Orthorhombic MgEuLaCu11 from first principles

The starting structure is that of CeLaCu12 (Pmc21), with Ce replaced by Eu, and the Cu on one of its sites replaced by Mg.

VASP relaxed the atoms and the lattice in PBE+U, with PBE PAW potentials (Mg, Cu, La, Eu), a 520 eV cutoff, Gaussian smearing of 0.1 eV, U = 6 eV on Eu f and 5×3×3 k-points along the computed cell's own vectors. The spins are collinear and spin–orbit coupling is left out, so no moment has an orbital part. An atom's moment is the part within a sphere round it, so the atoms' moments needn't add up to the cell's. In a test, a search of spin orders like the one below ended with antiparallel spins for three in four known antiferromagnets, and with parallel ones for seven in eight ferromagnets.

Computing times, on virtual CPUs of a shared server
Method | k-points | Work | Runs | Total CPU time
PBE+U (VASP) | 5×3×3 | 1 cell of 28 atoms, relaxed | 8 | 44 h
A total includes any relaxation, mostly from another method's geometry, and further runs for band edges, spin states, other properties or references, whose cells and meshes can differ.

The PBE+U formation energy is against the pure elements, each relaxed by the same method, and has no fitted corrections. In a test on known compounds, such values lay typically 0.05 eV per atom from measured enthalpies, and over 0.18 in one case of ten. It doesn't show whether the crystal is stable against other compounds.

Net spin moment of the 28-atom cell: PBE+U gives 14.26 μB
Formation energy: PBE+U gives −0.078 eV/atom
Volume: PBE+U gives 15.95 Å³ per atom

In PBE+U the state given has parallel spins, and no gap or one of under 0.1 eV. Its spins started with sizes of 7 μB on Eu. The crystal was first relaxed from a start with parallel spins, and one other pattern of signs was then tried at that geometry. The first state is the one given. The other had antiparallel spins that cancel, and lay within 1 meV per atom of Eu of it, above or below. So small a difference leaves the true order open. The relaxation kept the symmetry of the atoms and their starting spins. Any distortions of under 0.02 Å were then averaged out.

The crystal is orthorhombic, Pmc21 (No. 26), with a = 5.228 Å, b = 10.383 Å, c = 8.226 Å. These and the sites are of the conventional cell, and the computed one has 28 atoms.

Element | Site | Position | Spin moment in PBE+U (μB)
Mg | 2b | 1/2, 0.4870, 0.1821 | 0.00
Cu | 2b | 1/2, 0.1076, 0.8468 | 0.00
Cu | 2a | 0, 0.3887, 0.1481 | 0.00
Cu | 2a | 0, 0.0061, 0.8213 | 0.00
Cu | 2b | 1/2, 0.6565, 0.4257 | 0.00
Cu | 2a | 0, 0.1479, 0.0722 | 0.00
Cu | 2b | 1/2, 0.7363, 0.0959 | 0.00
Cu | 2a | 0, 0.2314, 0.3960 | 0.00
Cu | 4c | 0.2528, 0.0600, 0.5653 | 0.01
Cu | 4c | 0.2358, 0.4380, 0.4385 | 0.00
La | 2a | 0, 0.6955, 0.2652 | 0.00
Eu | 2b | 1/2, 0.1751, 0.2390 | 6.70